Relaxed structures: InHSe

In InHSe, every In atom was replaced by Li, Na, Ag or Au. Each began in the structure of InHSe, and the atoms and the lattice relaxed within its symmetry.

InHSe (P-1), relaxed in rev-vdW-DF2 (VASP):
{"group": "P-1", "cell": {"a": 4.05, "b": 4.05, "c": 10.688, "alpha": 89.07, "beta": 89.93, "gamma": 60.01}, "sites": [["H", "2i", 0.4439, 0.1052, 0.9923], ["In", "2i", 0.497, 0.0069, 0.369], ["Se", "2i", 0.1726, 0.6531, 0.7517]]}

InHSe (P-1), relaxed in BEEF-vdW (VASP):
{"group": "P-1", "cell": {"a": 4.126, "b": 4.126, "c": 11.288, "alpha": 89.47, "beta": 89.45, "gamma": 60.01}, "sites": [["H", "2i", 0.4512, 0.4465, 0.0044], ["In", "2i", 0.4981, 0.4983, 0.6264], ["Se", "2i", 0.1707, 0.1702, 0.2606]]}

InHSe (P-1), relaxed in r2SCAN+D3(BJ) (VASP):
{"group": "P-1", "cell": {"a": 4.023, "b": 4.024, "c": 10.472, "alpha": 89.24, "beta": 89.96, "gamma": 60.01}, "sites": [["H", "2i", 0.4449, 0.1052, 0.9935], ["In", "2i", 0.4976, 0.0053, 0.3671], ["Se", "2i", 0.1716, 0.6559, 0.7537]]}

InHSe (P-1), relaxed in vdW-DF-C09 (SIESTA):
{"group": "P-1", "cell": {"a": 4.031, "b": 4.033, "c": 10.539, "alpha": 89.73, "beta": 89.05, "gamma": 60.03}, "sites": [["H", "2i", 0.1109, 0.4387, 0.9919], ["In", "2i", 0.0056, 0.4993, 0.3679], ["Se", "2i", 0.3452, 0.8313, 0.2438]]}

AuHSe (P-1), relaxed in rev-vdW-DF2 (VASP) (doubtful):
{"group": "P-1", "cell": {"a": 3.869, "b": 3.873, "c": 9.705, "alpha": 79.55, "beta": 78.61, "gamma": 60.07}, "sites": [["Au", "2i", 0.3631, 0.8559, 0.417], ["H", "2i", 0.4371, 0.1014, 0.014], ["Se", "2i", 0.0779, 0.5586, 0.283]]}

AuHSe (P-1), relaxed in BEEF-vdW (VASP):
{"group": "P-1", "cell": {"a": 3.957, "b": 3.958, "c": 10.338, "alpha": 79.1, "beta": 79.66, "gamma": 60.02}, "sites": [["Au", "2i", 0.1428, 0.6388, 0.5808], ["H", "2i", 0.1036, 0.4306, 0.005], ["Se", "2i", 0.4398, 0.9296, 0.7039]]}

AuHSe (P-1), relaxed in r2SCAN+D3(BJ) (VASP):
{"group": "P-1", "cell": {"a": 3.848, "b": 3.851, "c": 9.384, "alpha": 79.07, "beta": 78.32, "gamma": 60.06}, "sites": [["Au", "2i", 0.3635, 0.8576, 0.4143], ["H", "2i", 0.4359, 0.1005, 0.0142], ["Se", "2i", 0.0783, 0.5627, 0.2774]]}

AuHSe (P-1), relaxed in vdW-DF-C09 (SIESTA):
{"group": "P-1", "cell": {"a": 3.859, "b": 3.873, "c": 9.475, "alpha": 89.31, "beta": 78.27, "gamma": 60.23}, "sites": [["Au", "2i", 0.2202, 0.1436, 0.4162], ["H", "2i", 0.4604, 0.0888, 0.9752], ["Se", "2i", 0.3564, 0.561, 0.7251]]}

LiHSe (P-1), held on the lattice of InHSe, relaxed in rev-vdW-DF2 (VASP):
{"group": "P-1", "cell": {"a": 4.051, "b": 4.051, "c": 10.677, "alpha": 89.11, "beta": 89.93, "gamma": 60.02}, "sites": [["H", "2i", 0.4384, 0.1027, 0.9901], ["Li", "2i", 0.4501, 0.2707, 0.5984], ["Se", "2i", 0.118, 0.9363, 0.6078]]}

LiHSe (P-1), held on the lattice of InHSe, relaxed in r2SCAN+D3(BJ) (VASP):
{"group": "P-1", "cell": {"a": 4.024, "b": 4.024, "c": 10.468, "alpha": 89.25, "beta": 89.97, "gamma": 60.0}, "sites": [["H", "2i", 0.4401, 0.1015, 0.9892], ["Li", "2i", 0.4545, 0.2717, 0.6004], ["Se", "2i", 0.1209, 0.938, 0.608]]}
